Relaxed structures: Cs2SnCl6

One point defect at a time was put into Cs2SnCl6: Cl vacancy; H interstitial. The perfect cell has 36 atoms. Its lattice was held, and the atoms relaxed.

A neutral Cl vacancy in Cs2SnCl6 (Fm-3m), 36-atom cell, spin-polarized, relaxed in PBEsol (VASP):
{"group": "P4mm", "cell": {"a": 10.353, "c": 10.353}, "sites": [["Cl", "1a", 0, 0, 0.2402], ["Cl", "1a", 0, 0, 0.7654], ["Cl", "1b", 0.5, 0.5, 0.2388], ["Cl", "2c", 0, 0.5, 0.2657], ["Cl", "2c", 0, 0.5, 0.7379], ["Cl", "4e", 0, 0.2365, 0.0021], ["Cl", "4e", 0, 0.2632, 0.5004], ["Cl", "4f", 0.2377, 0.5, 0.5033], ["Cl", "4f", 0.2539, 0.5, 0.9886], ["Cs", "4d", 0.2442, 0.2442, 0.7525], ["Cs", "4d", 0.2517, 0.2517, 0.2466], ["Sn", "1a", 0, 0, 0.0039], ["Sn", "1b", 0.5, 0.5, 0.003], ["Sn", "2c", 0, 0.5, 0.502]]}

A neutral H interstitial in Cs2SnCl6 (Fm-3m), 36-atom cell, spin-polarized, relaxed in PBEsol (VASP):
37
Lattice="10.3528 0 0 0 -10.3528 0 0 0 -10.3528" pbc="T T T"
Cl 5.146 -5.214 -7.906
Cs 7.851 -2.584 -7.876
Cl 0.014 -0.005 -7.904
Cs 2.54 -7.779 -7.752
Cs 7.78 -7.8 -7.813
Cs 2.539 -2.641 -7.789
Cl 10.299 -5.181 -7.727
Cl 5.196 -0.101 -7.621
Cl 5.218 -7.958 -5.178
Cl 10.188 -7.702 -5.178
Sn 0.13 -5.154 -5.178
Cl 2.584 -5.234 -5.178
Cl 7.328 -5.017 -5.178
H 6.392 -4.025 -5.178
Cl 5.114 -2.6 -5.178
Cl 10.347 -2.615 -5.178
Cl 2.765 -0.093 -5.178
Cl 7.636 -0.144 -5.178
Sn 5.206 -0.043 -5.178
Cl 5.196 -0.101 -2.736
Cs 2.54 -7.779 -2.605
Cl 10.299 -5.181 -2.63
Cs 2.539 -2.641 -2.568
Cs 7.78 -7.8 -2.544
Cl 5.146 -5.214 -2.451
Cs 7.851 -2.584 -2.48
Cl 0.014 -0.005 -2.453
Sn 0.03 -10.349 -0.002
Cl 0.012 -7.901 -0.002
Cl 5.15 -7.67 -0.002
Cl 2.699 -5.212 -0.002
Sn 5.148 -5.213 -0.002
Cl 7.603 -5.217 -0.002
Cl 5.163 -2.757 -0.002
Cl 0.024 -2.454 -0.002
Cl 2.48 -0.004 -0.002
Cl 7.915 -0.005 -0.002
